Relaxed structures: Sb2SeTe2

One point defect at a time was put into Sb2SeTe2: Se vacancy; Sb vacancy (next to 1 Se and 5 Te). The perfect cell has 40 atoms. Its lattice was held, and the atoms relaxed.

Sb2SeTe2 (P21/m), relaxed in r2SCAN+D3(BJ) (our DFT code):
{"group": "P2_1/m", "cell": {"a": 7.292, "b": 4.2, "c": 10.479, "beta": 103.89}, "sites": [["Sb", "2e", 0.1665, 0.75, 0.2062], ["Sb", "2e", 0.36, 0.75, 0.8091], ["Se", "2e", 0.4698, 0.25, 0.6574], ["Te", "2e", 0.0484, 0.25, 0.3672], ["Te", "2e", 0.2497, 0.25, 0.9954]]}

Sb2SeTe2 (P21/m), relaxed in rVV10 (our DFT code):
{"group": "P2_1/m", "cell": {"a": 7.49, "b": 4.309, "c": 10.375, "beta": 104.35}, "sites": [["Sb", "2e", 0.1688, 0.75, 0.2101], ["Sb", "2e", 0.3586, 0.75, 0.8009], ["Se", "2e", 0.468, 0.25, 0.6456], ["Te", "2e", 0.0513, 0.25, 0.3747], ["Te", "2e", 0.2506, 0.25, 0.9929]]}

Sb2SeTe2 (P21/m), relaxed in LDA (CP2K):
{"group": "P2_1/m", "cell": {"a": 7.269, "b": 4.186, "c": 10.055, "beta": 104.41}, "sites": [["Sb", "2e", 0.1629, 0.75, 0.2018], ["Sb", "2e", 0.3548, 0.75, 0.7932], ["Se", "2e", 0.4671, 0.25, 0.6419], ["Te", "2e", 0.0524, 0.25, 0.3773], ["Te", "2e", 0.25, 0.25, 0.9922]]}

A neutral Se vacancy in Sb2SeTe2 (P21/m), 40-atom cell, relaxed in r2SCAN+D3(BJ) (our DFT code):
39
Lattice="4.8203 0 10.1521 -7.2923 8.3996 0.0311 -7.2923 -8.3996 0.0311" pbc="T T T"
Te -9.068 -5.25 0.1
Te -1.839 -1.065 0.12
Te -9.131 -1.034 0.151
Sb -3.169 -3.079 1.904
Sb -10.461 0.979 1.935
Sb -10.343 -3.197 1.996
Sb -3.051 1.097 1.965
Sb -6.615 3.15 2.118
Sb -6.278 -5.25 2.188
Sb -6.594 -1.06 2.167
Sb -6.594 7.36 2.167
Se -4.236 -1.051 3.491
Se -11.528 -1.048 3.522
Se -4.301 3.15 3.505
Te -7.777 -3.221 3.735
Te -7.887 1.047 3.746
Te -0.485 1.122 3.704
Te -7.887 5.253 3.746
Te -2.055 -5.25 6.375
Te -1.887 -1.024 6.425
Te -9.179 -1.076 6.456
Te -1.936 3.15 6.472
Se -5.5 -3.064 6.724
Se 1.793 0.964 6.693
Se -5.527 1.064 6.709
Se -5.527 5.235 6.709
Sb -3.181 -7.379 8.036
Sb -3.181 -3.121 8.036
Sb -3.168 1.09 8.09
Sb -3.168 5.21 8.09
Sb 0.608 -1.072 8.187
Sb -6.685 -1.028 8.218
Sb -6.685 3.15 8.245
Sb 0.657 3.15 8.378
Te -0.683 -3.151 10.134
Te -0.649 1.055 10.115
Te -0.649 5.245 10.115
Te -7.975 1.051 10.165
Te -4.363 3.15 10.177

A neutral Se vacancy in Sb2SeTe2 (P21/m), 40-atom cell, relaxed in rVV10 (our DFT code):
39
Lattice="4.955 0 10.0323 -7.4898 8.6177 0.0277 -7.4898 -8.6177 0.0277" pbc="T T T"
Te -9.316 -5.386 0.121
Te -1.904 -1.093 0.143
Te -9.446 3.232 0.062
Te -9.394 -1.061 0.171
Sb -3.245 -3.158 1.958
Sb -10.734 1.004 1.985
Sb -3.147 1.128 2.028
Sb -10.636 -3.282 2.056
Sb -6.789 3.232 2.128
Sb -6.457 -5.386 2.192
Sb -6.762 -1.089 2.176
Sb -6.762 7.553 2.176
Se -11.859 -1.084 3.597
Se -4.369 -1.07 3.569
Se -4.428 3.232 3.587
Te -0.492 1.147 3.743
Te -7.981 -3.301 3.771
Te -8.111 1.076 3.775
Te -8.111 5.387 3.775
Te -2.092 -5.386 6.231
Te -9.436 -1.112 6.297
Te -1.947 -1.043 6.269
Te -1.969 3.232 6.324
Se -5.637 -3.166 6.532
Se 1.853 1.011 6.504
Se -5.66 1.091 6.511
Se -5.66 5.372 6.511
Sb -3.269 -7.57 7.904
Sb -3.269 -3.202 7.904
Sb -3.257 1.114 7.949
Sb -3.257 5.349 7.949
Sb -6.856 -1.064 8.036
Sb 0.633 -1.09 8.008
Sb -6.856 3.232 8.065
Sb 0.695 3.232 8.191
Te -0.687 -3.234 9.992
Te -8.176 1.079 10.019
Te -0.652 1.085 9.98
Te -0.652 5.379 9.98

A neutral Se vacancy in Sb2SeTe2 (P21/m), 40-atom cell, relaxed in LDA (CP2K):
39
Lattice="4.8061 0 9.72 -7.269 8.3725 0.0289 -7.269 -8.3725 0.0289" pbc="T T T"
Te -9.02 -5.233 0.128
Te -1.846 -1.063 0.133
Te -9.16 3.14 0.092
Te -9.115 -1.03 0.162
Sb -10.329 -3.184 2.038
Sb -3.124 -3.094 1.973
Sb -6.566 -1.06 2.038
Sb -10.393 1.001 2.002
Sb -3.06 1.09 2.009
Sb -6.602 3.14 1.988
Sb -6.566 7.34 2.038
Sb -6.303 -5.233 2.065
Se -11.509 -1.065 3.519
Se -4.24 -1.028 3.49
Se -4.294 3.14 3.508
Te -7.754 -3.2 3.683
Te -7.875 1.039 3.679
Te -0.485 1.106 3.654
Te -7.875 5.24 3.679
Te -2.017 -5.233 6.045
Te -9.178 -1.078 6.092
Te -1.909 -1.015 6.063
Te -1.909 3.14 6.102
Se -5.474 -3.099 6.303
Se 1.795 1.006 6.275
Se -5.502 1.052 6.265
Se -5.502 5.227 6.265
Sb 0.612 -1.061 7.724
Sb -6.676 3.14 7.747
Sb -3.161 -7.355 7.757
Sb -3.161 -3.11 7.757
Sb -6.657 -1.032 7.753
Sb -3.154 1.08 7.757
Sb 0.686 3.14 7.843
Sb -3.154 5.2 7.757
Te -0.669 -3.143 9.659
Te -7.938 1.049 9.688
Te -0.643 1.048 9.672
Te -0.643 5.231 9.672

A neutral Sb vacancy (next to 1 Se and 5 Te) in Sb2SeTe2 (P21/m), 40-atom cell, relaxed in r2SCAN+D3(BJ) (our DFT code):
39
Lattice="4.8203 0 10.1521 -7.2923 8.3996 0.0311 -7.2923 -8.3996 0.0311" pbc="T T T"
Te -9.01 -5.25 0.197
Sb -10.273 -3.183 1.996
Sb -2.981 1.083 1.965
Sb -3.25 -3.269 2.054
Sb -10.542 1.169 2.085
Sb -6.652 -1.128 2.193
Sb -6.551 3.15 2.152
Sb -6.652 7.427 2.193
Se -4.312 -5.25 3.427
Se -4.369 -1.235 3.548
Se -4.187 3.15 3.512
Se -11.661 -0.865 3.579
Te -7.937 -3.176 3.703
Te -0.645 1.076 3.672
Te -7.803 1.083 3.792
Te -7.803 5.217 3.792
Te -1.829 -5.25 6.368
Te -1.946 -1.063 6.369
Te -9.238 -1.037 6.4
Te -1.787 3.15 6.481
Se -5.495 -3.217 6.695
Se -5.463 1.112 6.707
Se 1.797 1.118 6.664
Se -5.463 5.188 6.707
Sb -3.211 -7.394 7.975
Sb -3.211 -3.105 7.975
Sb -3.124 1.073 8.116
Sb -3.124 5.226 8.116
Sb -6.612 3.15 8.17
Sb 0.737 3.15 8.295
Sb 0.56 -1.155 8.354
Sb -6.732 -0.945 8.385
Te -4.293 -1.084 10.14
Te 2.999 -1.016 10.109
Te -0.658 1.024 10.093
Te -0.658 5.276 10.093
Te -0.661 -3.178 10.152
Te -7.954 1.078 10.183
Te -4.25 3.15 10.169

A neutral Sb vacancy (next to 1 Se and 5 Te) in Sb2SeTe2 (P21/m), 40-atom cell, relaxed in rVV10 (our DFT code):
39
Lattice="4.955 0 10.0323 -7.4898 8.6177 0.0277 -7.4898 -8.6177 0.0277" pbc="T T T"
Te -9.318 3.232 0.037
Te -9.259 -5.386 0.224
Sb -10.586 -3.25 2.05
Sb -3.096 1.096 2.022
Sb -3.359 -3.355 2.091
Sb -10.849 1.201 2.119
Sb -6.72 3.232 2.142
Sb -6.81 -1.15 2.206
Sb -6.81 7.613 2.206
Se -4.465 -5.386 3.514
Se -4.476 -1.235 3.615
Se -11.965 -0.919 3.642
Se -4.331 3.232 3.587
Te -8.132 -3.248 3.779
Te -8.032 1.104 3.799
Te -0.642 1.094 3.751
Te -8.032 5.359 3.799
Te -1.9 -5.386 6.225
Te -9.451 -1.094 6.222
Te -1.962 -1.061 6.194
Te -1.866 3.232 6.332
Se -5.632 -3.285 6.503
Se -5.59 1.117 6.512
Se 1.858 1.131 6.475
Se -5.59 5.346 6.512
Sb -3.311 -7.601 7.836
Sb -3.311 -3.171 7.836
Sb -3.219 1.104 7.971
Sb -6.803 3.232 8.023
Sb -3.219 5.359 7.971
Sb 0.614 -1.183 8.145
Sb -6.875 -0.972 8.173
Sb 0.768 3.232 8.157
Te -0.658 -3.266 9.991
Te -4.417 -1.112 10.047
Te 3.073 -1.043 10.019
Te -8.148 1.111 10.019
Te -0.649 1.051 9.968
Te -0.649 5.413 9.968

A neutral Sb vacancy (next to 1 Se and 5 Te) in Sb2SeTe2 (P21/m), 40-atom cell, relaxed in LDA (CP2K):
39
Lattice="4.8061 0 9.72 -7.269 8.3725 0.0289 -7.269 -8.3725 0.0289" pbc="T T T"
Te -9.104 -1.067 0.049
Te -1.835 -1.026 0.021
Te -9.062 3.14 0.063
Te -8.987 -5.233 0.173
Sb -10.302 -3.136 2.046
Sb -3.033 1.043 2.017
Sb -6.544 3.14 2
Sb -3.195 -3.251 2.06
Sb -6.605 -1.119 2.059
Sb -10.464 1.158 2.089
Sb -6.605 7.399 2.059
Se -4.274 -5.233 3.492
Se -4.329 -1.157 3.53
Se -4.228 3.14 3.518
Se -11.598 -0.936 3.558
Te -7.886 -3.175 3.689
Te -7.81 1.059 3.685
Te -0.617 1.082 3.66
Te -7.81 5.22 3.685
Te -1.871 -5.233 6.012
Te -9.167 -1.065 6.017
Te -1.898 -1.028 5.988
Te -1.841 3.14 6.113
Se -5.461 -3.188 6.282
Se -5.445 1.072 6.266
Se 1.808 1.095 6.253
Se -5.445 5.208 6.266
Sb -3.19 -7.37 7.688
Sb -3.19 -3.096 7.688
Sb -6.647 3.14 7.738
Sb 0.588 -1.144 7.817
Sb -6.681 -0.949 7.846
Sb -3.127 1.054 7.756
Sb -3.127 5.225 7.756
Sb 0.757 3.14 7.862
Te -0.648 -3.174 9.658
Te -0.643 1.019 9.667
Te -7.917 1.08 9.687
Te -0.643 5.26 9.667
